Magnetic moments of Tl3MnF6 (R-3)

The starting structure is that of Li3CuF6 (R-3), with Cu replaced by Mn, and Li replaced by Tl.

Method
VASP relaxed the atoms and the lattice in PBE+U, with PBE PAW potentials (F, Mn_pv, Tl_d), a 520 eV cutoff, Gaussian smearing of 0.05 eV, U = 3.9 eV on Mn d and 3×3×3 k-points along the computed cell's own vectors. r2SCAN was run once at that geometry, with no U, from the same starting spins. The spins are collinear and spin–orbit coupling is left out, so no moment has an orbital part. An atom's moment is the part within a sphere round it, so the atoms' moments needn't add up to the cell's. In a test, such moments on V to Ni lay typically 0.2 to 0.4 μB from measured ordered moments. In a test, a search of spin orders like the one below ended with antiparallel spins for three in four known antiferromagnets, and with parallel ones for seven in eight ferromagnets.

Computing times, on virtual CPUs of a shared Intel Xeon server
Method | k-points | Work | Runs | Total CPU time
PBE+U (VASP) | 3×3×3 | 1 cell of 20 atoms, relaxed | 25 | 6.9 h
r2SCAN (VASP) | 3×3×3 | 1 cell of 20 atoms, fixed geometry | 1 | 72 min
A total includes any relaxation, mostly from another method's geometry, and further runs for band edges, spin states, other properties or references, whose cells and meshes can differ.

The atoms moved far, or the cell changed much in shape, as it relaxed. So its bonds may not be those of the starting structure. The PBE+U formation energy is against the pure elements, each relaxed by the same method but with no U on Mn. It includes the fitted corrections of Wang et al. (2021) that the Materials Project uses: −0.462 eV for each F and −1.668 eV for each Mn. In a test on known compounds, such values lay typically 0.05 eV per atom from measured enthalpies, and over 0.18 in one case of ten. It doesn't show whether the crystal is stable against other compounds.

Structure
The crystal is trigonal, R-3 (No. 148, hexagonal axes), with a = 10.733 Å, c = 12.341 Å. These and the sites are of the conventional cell, and the computed one has 20 atoms.

Element | Site | Position | Spin moment in PBE+U (μB) | Spin moment in r2SCAN (μB)
F | 18f | 0.0883, 0.1629, 0.0866 | −0.01 | 0.02
F | 18f | 0.0394, 0.1766, 0.3928 | 0.02 | 0.02
Mn | 3a | 0, 0, 0 | 3.02 | 2.86
Mn | 3b | 0, 0, 1/2 | 4.67 | 4.59
Tl | 18f | 0.4142, 0.1129, 0.0568 | 0.00 | 0.00

Results
Net spin moment of the 20-atom cell: PBE+U gives 8.00 μB, r2SCAN gives 7.99 μB
Formation energy: PBE+U gives −2.336 eV/atom
Volume: PBE+U gives 20.52 Å³ per atom

In PBE+U the state given has parallel spins, and a gap at the computed k-points. Its spins started with sizes of 5 μB on Mn. The crystal was first relaxed from a start with parallel spins, and one other pattern of signs was then tried at that geometry. The first state is the one given. The other had antiparallel spins that don't cancel, with a net moment of 2.00 μB for this cell, and lay within 1 meV per atom of Mn of it, above or below. So small a difference leaves the true order open. The relaxation kept the symmetry of the atoms and their starting spins. Any distortions of under 0.02 Å were then averaged out.